Relaxed structures: SeS

In SeS, one S atom in 16 (site 2 of 2) was replaced by N, P or As. All runs used one cell of 32 atoms, in which the atoms and the lattice relaxed.

N substituting for S (site 2 of 2) in SeS (P212121), 1 in 16, spin-polarized, relaxed in r2SCAN+D3(BJ):
32
Lattice="-7.3167 -6.8248 0.0252 7.3357 -6.8497 0.0387 0.0171 -6.8792 8.3668" pbc="T T T"
Se 0.011 -12.488 0.684
Se 0.085 -5.842 0.686
Se -5.006 -8.36 0.865
Se 2.173 -8.149 0.923
S -1.861 -6.306 1.582
S 1.836 -13.259 1.74
S -1.805 -13.174 1.656
N 1.234 -6.868 1.668
S -5.477 -9.777 2.574
S -1.732 -9.826 2.577
S 1.88 -9.776 2.561
S 5.548 -9.83 2.552
Se -2.227 -4.96 3.339
Se -2.255 -11.778 3.386
Se 0.075 -15.907 3.612
Se 0.127 -9.103 3.628
Se 3.75 -8.052 4.836
Se -3.608 -8.039 4.82
Se -5.881 -12.166 5.013
Se 1.434 -12.154 5.034
S -1.8 -7.349 5.803
S -1.766 -14.194 5.861
S 1.894 -14.107 5.895
S 1.912 -7.275 5.868
S -5.438 -10.743 6.73
S 1.858 -10.753 6.761
S -1.794 -10.698 6.752
S 5.5 -10.723 6.763
Se -1.347 -15.577 7.609
Se -1.371 -8.716 7.556
Se -3.661 -11.434 7.761
Se 3.638 -11.45 7.782

N substituting for S (site 2 of 2) in SeS (P212121), 1 in 16, spin-polarized, relaxed in rVV10:
32
Lattice="-7.3664 -6.6709 0.0291 7.434 -6.7473 0.026 0.0321 -6.7449 8.377" pbc="T T T"
Se -0.004 -12.221 0.631
Se 0.056 -5.633 0.651
Se -4.951 -8.178 0.883
Se 2.259 -7.899 0.893
N 1.368 -6.546 1.644
S -1.868 -6.289 1.58
S 5.533 -6.322 1.585
S 1.875 -12.964 1.748
S 5.626 -9.65 2.531
S -5.486 -9.653 2.621
S -1.737 -9.583 2.556
S 1.943 -9.577 2.574
Se -2.343 -11.55 3.38
Se -2.36 -4.883 3.353
Se 0.16 -15.595 3.657
Se 0.167 -8.857 3.662
Se 3.846 -7.961 4.76
Se -3.581 -7.939 4.782
Se -5.97 -11.914 5.034
Se 1.435 -11.933 5.026
S -1.703 -13.867 5.794
S -1.768 -7.152 5.766
S 1.955 -13.918 5.882
S 1.962 -7.209 5.861
S -1.779 -10.557 6.75
S 5.587 -10.596 6.764
S -5.476 -10.49 6.832
S 1.888 -10.529 6.827
Se -1.241 -15.259 7.61
Se -1.242 -8.563 7.557
Se -3.677 -11.27 7.846
Se 3.686 -11.306 7.847

N substituting for S (site 2 of 2) in SeS (P212121), 1 in 16, spin-polarized, relaxed in HSE06+D3(BJ):
32
Lattice="-7.202 -6.6983 0.0188 7.2137 -6.7152 0.0437 0.0199 -6.7476 8.2293" pbc="T T T"
Se 0.007 -12.223 0.65
Se 0.076 -5.708 0.655
Se -4.932 -8.212 0.821
Se 2.15 -8.005 0.904
S -1.798 -12.926 1.623
N 1.195 -6.743 1.633
S -1.86 -6.176 1.552
S 1.794 -12.988 1.717
S -5.376 -9.605 2.52
S -1.696 -9.621 2.533
S 1.872 -9.597 2.525
S 5.463 -9.614 2.515
Se -2.179 -4.867 3.313
Se -2.217 -11.567 3.351
Se 0.074 -15.576 3.573
Se 0.125 -8.912 3.591
Se -3.552 -7.912 4.716
Se 3.689 -7.915 4.742
Se -5.784 -11.924 4.907
Se 1.412 -11.913 4.927
S -1.756 -7.208 5.705
S -1.723 -13.918 5.765
S 1.869 -13.852 5.808
S 1.888 -7.149 5.784
S -5.363 -10.53 6.612
S -1.767 -10.52 6.636
S 1.81 -10.529 6.639
S 5.4 -10.538 6.65
Se -1.335 -15.275 7.503
Se -1.364 -8.545 7.453
Se -3.601 -11.244 7.651
Se 3.569 -11.246 7.673

P substituting for S (site 2 of 2) in SeS (P212121), 1 in 16, spin-polarized, relaxed in r2SCAN+D3(BJ):
32
Lattice="-7.3004 -6.7265 -0.056 7.4075 -6.8501 0.0029 0.0868 -6.7537 8.4327" pbc="T T T"
Se -0.016 -5.366 0.439
Se 0.03 -12.375 0.606
Se 2.026 -8.306 0.606
Se -5.031 -8.222 0.818
P 1.906 -6.192 1.446
S -1.641 -6.315 1.53
S 1.896 -13.104 1.632
S -1.73 -13.088 1.679
S 5.651 -9.827 2.493
S 1.967 -9.506 2.484
S -1.646 -9.713 2.555
S -5.433 -9.589 2.581
Se -2.21 -4.949 3.276
Se -2.14 -11.663 3.398
Se 0.149 -15.777 3.54
Se 0.165 -8.937 3.605
Se 3.894 -7.986 4.807
Se -3.541 -7.906 4.805
Se -5.809 -12.082 5.028
Se 1.535 -12.028 5.141
S 1.971 -14.029 5.809
S -1.798 -7.139 5.827
S -1.711 -13.947 5.875
S 2.033 -7.316 5.871
S 5.781 -10.628 6.634
S -1.78 -10.483 6.648
S -5.401 -10.701 6.777
S 2.022 -10.749 7.021
Se -1.276 -15.512 7.501
Se -1.302 -8.553 7.539
Se -3.55 -11.319 7.729
Se 3.383 -11.853 8.314

P substituting for S (site 2 of 2) in SeS (P212121), 1 in 16, spin-polarized, relaxed in rVV10:
32
Lattice="-7.368 -6.655 -0.0567 7.476 -6.7769 -0.0168 0.0768 -6.669 8.3924" pbc="T T T"
Se -0.041 -5.291 0.429
Se 0.001 -12.199 0.509
Se 2.15 -8.228 0.6
Se -4.982 -8.138 0.812
S -1.7 -6.288 1.516
P 1.929 -6.098 1.486
S -1.789 -12.982 1.577
S 1.917 -12.93 1.602
S 5.693 -9.66 2.462
S -1.682 -9.559 2.518
S 2.003 -9.487 2.507
S -5.459 -9.542 2.621
Se -2.351 -4.862 3.282
Se -2.253 -11.538 3.355
Se 0.184 -15.559 3.56
Se 0.183 -8.822 3.631
Se 3.941 -7.972 4.726
Se -3.55 -7.839 4.729
Se 1.421 -5.321 5.045
Se 1.462 -11.877 5.058
S -1.787 -7 5.748
S 1.984 -13.891 5.766
S -1.699 -13.77 5.761
S 2.042 -7.292 5.854
S -1.802 -10.404 6.6
S 5.8 -10.552 6.663
S -5.482 -10.548 6.77
S 1.971 -10.537 6.97
Se -1.188 -15.307 7.48
Se -1.238 -8.454 7.503
Se -3.614 -11.239 7.734
Se 3.417 -11.651 8.245

P substituting for S (site 2 of 2) in SeS (P212121), 1 in 16, spin-polarized, relaxed in HSE06+D3(BJ):
32
Lattice="-7.156 -6.5923 -0.0481 7.2826 -6.7368 0.0023 0.0915 -6.6346 8.2797" pbc="T T T"
Se 0.01 -5.26 0.421
Se 0.031 -12.127 0.584
Se 2.005 -8.182 0.589
Se -4.942 -8.064 0.778
P 1.902 -6.081 1.432
S -1.607 -6.22 1.513
S 1.863 -12.847 1.615
S -1.713 -12.859 1.665
S 5.561 -9.649 2.431
S -1.609 -9.517 2.501
S -5.306 -9.414 2.525
S 1.956 -9.357 2.461
Se -2.169 -4.875 3.232
Se -2.1 -11.452 3.368
Se 0.165 -15.479 3.494
Se 0.169 -8.754 3.57
Se 3.832 -7.861 4.691
Se -3.476 -7.789 4.709
Se -5.674 -11.831 4.909
Se 1.553 -11.806 5.026
S 1.96 -13.806 5.721
S -1.742 -7.006 5.731
S -1.641 -13.676 5.779
S 2.007 -7.196 5.755
S 5.713 -10.442 6.489
S -1.736 -10.309 6.533
S -5.304 -10.495 6.664
S 1.986 -10.555 6.881
Se -1.27 -15.208 7.395
Se -1.278 -8.385 7.437
Se -3.469 -11.137 7.623
Se 3.375 -11.635 8.168

As substituting for S (site 2 of 2) in SeS (P212121), 1 in 16, spin-polarized, relaxed in r2SCAN+D3(BJ):
32
Lattice="-7.3281 -6.7211 -0.0512 7.4361 -6.8452 -0.0054 0.08 -6.7463 8.4381" pbc="T T T"
Se -0.057 -5.347 0.449
Se 0.047 -12.363 0.586
Se 2.068 -8.375 0.642
Se -5.051 -8.228 0.828
S -1.675 -6.3 1.54
S -1.73 -13.067 1.64
S 1.902 -13.101 1.623
As 1.962 -6.155 1.551
S 5.667 -9.8 2.484
S -1.657 -9.694 2.538
S 1.956 -9.56 2.518
S -5.465 -9.582 2.599
Se -2.255 -4.915 3.277
Se -2.147 -11.655 3.366
Se 0.142 -15.759 3.541
Se 0.149 -8.944 3.611
Se 3.891 -7.999 4.81
Se -3.569 -7.882 4.81
Se -5.857 -12.097 5.06
Se 1.493 -12.039 5.163
S 1.979 -14.025 5.839
S -1.732 -13.922 5.841
S -1.818 -7.122 5.822
S 2.037 -7.332 5.894
S -1.485 -17.316 6.585
S -1.801 -10.476 6.617
S -5.415 -10.699 6.79
S 2.001 -10.724 7.014
Se -1.227 -15.46 7.477
Se -1.311 -8.553 7.517
Se -3.555 -11.321 7.718
Se 3.429 -11.787 8.256

As substituting for S (site 2 of 2) in SeS (P212121), 1 in 16, spin-polarized, relaxed in rVV10:
32
Lattice="-7.4006 -6.6512 -0.0472 7.513 -6.7774 -0.0266 0.0682 -6.6672 8.3967" pbc="T T T"
Se -0.079 -5.273 0.439
Se 0.032 -12.193 0.496
Se 2.21 -8.303 0.649
Se -5.007 -8.152 0.826
S -1.777 -12.967 1.539
S -1.734 -6.273 1.519
S 1.935 -12.938 1.599
As 1.995 -6.051 1.607
S 5.715 -9.641 2.449
S -1.695 -9.543 2.495
S 1.991 -9.547 2.546
S -5.496 -9.537 2.646
Se -2.255 -11.532 3.32
Se -2.396 -4.833 3.276
Se 0.174 -15.553 3.562
Se 0.162 -8.831 3.632
Se 3.939 -7.987 4.732
Se -3.585 -7.821 4.735
Se 1.418 -11.91 5.082
Se 1.383 -5.352 5.079
S -1.726 -13.748 5.729
S -1.817 -6.987 5.745
S 1.995 -13.905 5.8
S 2.041 -7.313 5.879
S -1.53 -17.173 6.615
S -1.828 -10.404 6.569
S -5.499 -10.546 6.785
S 1.951 -10.529 6.959
Se -1.131 -15.261 7.453
Se -1.255 -8.461 7.48
Se -3.626 -11.251 7.721
Se 3.469 -11.589 8.18

As substituting for S (site 2 of 2) in SeS (P212121), 1 in 16, spin-polarized, relaxed in HSE06+D3(BJ):
32
Lattice="-7.1847 -6.5863 -0.0453 7.307 -6.7258 -0.0026 0.0853 -6.6248 8.2888" pbc="T T T"
Se -0.037 -5.241 0.429
Se 0.047 -12.111 0.565
Se 2.047 -8.245 0.623
Se -4.959 -8.072 0.785
S -1.649 -6.2 1.525
As 1.949 -6.04 1.54
S -1.715 -12.833 1.631
S 1.867 -12.839 1.607
S 5.574 -9.612 2.432
S -1.624 -9.491 2.483
S -5.336 -9.407 2.543
S 1.94 -9.407 2.495
Se -2.211 -4.841 3.238
Se -2.108 -11.435 3.338
Se 0.156 -15.451 3.498
Se 0.15 -8.752 3.573
Se 3.823 -7.874 4.698
Se -3.504 -7.765 4.716
Se -5.722 -11.84 4.944
Se 1.515 -11.806 5.051
S -1.666 -13.644 5.74
S -1.762 -6.987 5.73
S 1.964 -13.796 5.752
S 2.005 -7.209 5.782
S -1.421 -16.989 6.451
S -1.759 -10.299 6.507
S -5.32 -10.489 6.68
S 1.959 -10.529 6.885
Se -1.212 -15.147 7.367
Se -1.285 -8.382 7.42
Se -3.475 -11.136 7.616
Se 3.415 -11.568 8.124
